Relaxed structures: InAlO3

In InAlO3, one Al atom in 6 was replaced by Mg, Si or Ge. All runs used one cell of 30 atoms, in which the atoms and the lattice relaxed.

InAlO3 (P63/mmc), relaxed in r2SCAN+D3(BJ):
{"group": "P6_3/mmc", "cell": {"a": 3.243, "c": 11.844}, "sites": [["Al", "2d", "1/3", "2/3", 0.75], ["In", "2a", 0, 0, 0], ["O", "2b", 0, 0, 0.25], ["O", "4f", "1/3", "2/3", 0.5918]]}

Mg substituting for Al in InAlO3 (P63/mmc), 1 in 6, spin-polarized, relaxed in PBE:
{"group": "P-62m", "cell": {"a": 5.727, "c": 12.113}, "sites": [["Al", "2c", "1/3", "2/3", 0], ["Al", "3g", 0, 0.3341, 0.5], ["In", "6i", 0, 0.6673, 0.252], ["Mg", "1a", 0, 0, 0], ["O", "2e", 0, 0, 0.167], ["O", "3f", 0, 0.6358, 0], ["O", "3g", 0, 0.6682, 0.5], ["O", "4h", "1/3", "2/3", 0.1614], ["O", "6i", 0, 0.3363, 0.3442]]}

Mg substituting for Al in InAlO3 (P63/mmc), 1 in 6, spin-polarized, relaxed in r2SCAN+D3(BJ):
{"group": "P-62m", "cell": {"a": 5.652, "c": 11.92}, "sites": [["Al", "2c", "1/3", "2/3", 0], ["Al", "3g", 0, 0.3341, 0.5], ["In", "6i", 0, 0.6673, 0.2519], ["Mg", "1a", 0, 0, 0], ["O", "2e", 0, 0, 0.1668], ["O", "3f", 0, 0.6372, 0], ["O", "3g", 0, 0.6682, 0.5], ["O", "4h", "1/3", "2/3", 0.1611], ["O", "6i", 0, 0.3363, 0.3436]]}

Si substituting for Al in InAlO3 (P63/mmc), 1 in 6, relaxed in PBE:
{"group": "P-62m", "cell": {"a": 5.719, "c": 11.993}, "sites": [["Al", "2c", "1/3", "2/3", 0], ["Al", "3g", 0, 0.3329, 0.5], ["In", "6i", 0, 0.666, 0.2503], ["O", "2e", 0, 0, 0.1507], ["O", "3f", 0, 0.6914, 0], ["O", "3g", 0, 0.6659, 0.5], ["O", "4h", "1/3", "2/3", 0.1539], ["O", "6i", 0, 0.3318, 0.3408], ["Si", "1a", 0, 0, 0]]}

Si substituting for Al in InAlO3 (P63/mmc), 1 in 6, relaxed in r2SCAN+D3(BJ):
{"group": "P-62m", "cell": {"a": 5.642, "c": 11.823}, "sites": [["Al", "2c", "1/3", "2/3", 0], ["Al", "3g", 0, 0.3328, 0.5], ["In", "6i", 0, 0.6659, 0.2504], ["O", "2e", 0, 0, 0.1507], ["O", "3f", 0, 0.6906, 0], ["O", "3g", 0, 0.6658, 0.5], ["O", "4h", "1/3", "2/3", 0.1542], ["O", "6i", 0, 0.3317, 0.3408], ["Si", "1a", 0, 0, 0]]}

Ge substituting for Al in InAlO3 (P63/mmc), 1 in 6, relaxed in PBE:
{"group": "P-62m", "cell": {"a": 5.745, "c": 12.065}, "sites": [["Al", "2c", "1/3", "2/3", 0], ["Al", "3g", 0, 0.3328, 0.5], ["Ge", "1a", 0, 0, 0], ["In", "6i", 0, 0.6632, 0.2529], ["O", "2e", 0, 0, 0.1603], ["O", "3f", 0, 0.6566, 0], ["O", "3g", 0, 0.6659, 0.5], ["O", "4h", "1/3", "2/3", 0.1589], ["O", "6i", 0, 0.3315, 0.3426]]}

Ge substituting for Al in InAlO3 (P63/mmc), 1 in 6, relaxed in r2SCAN+D3(BJ):
{"group": "P-62m", "cell": {"a": 5.666, "c": 11.881}, "sites": [["Al", "2c", "1/3", "2/3", 0], ["Al", "3g", 0, 0.3328, 0.5], ["Ge", "1a", 0, 0, 0], ["In", "6i", 0, 0.6636, 0.2527], ["O", "2e", 0, 0, 0.1598], ["O", "3f", 0, 0.6593, 0], ["O", "3g", 0, 0.6659, 0.5], ["O", "4h", "1/3", "2/3", 0.1587], ["O", "6i", 0, 0.3316, 0.3423]]}
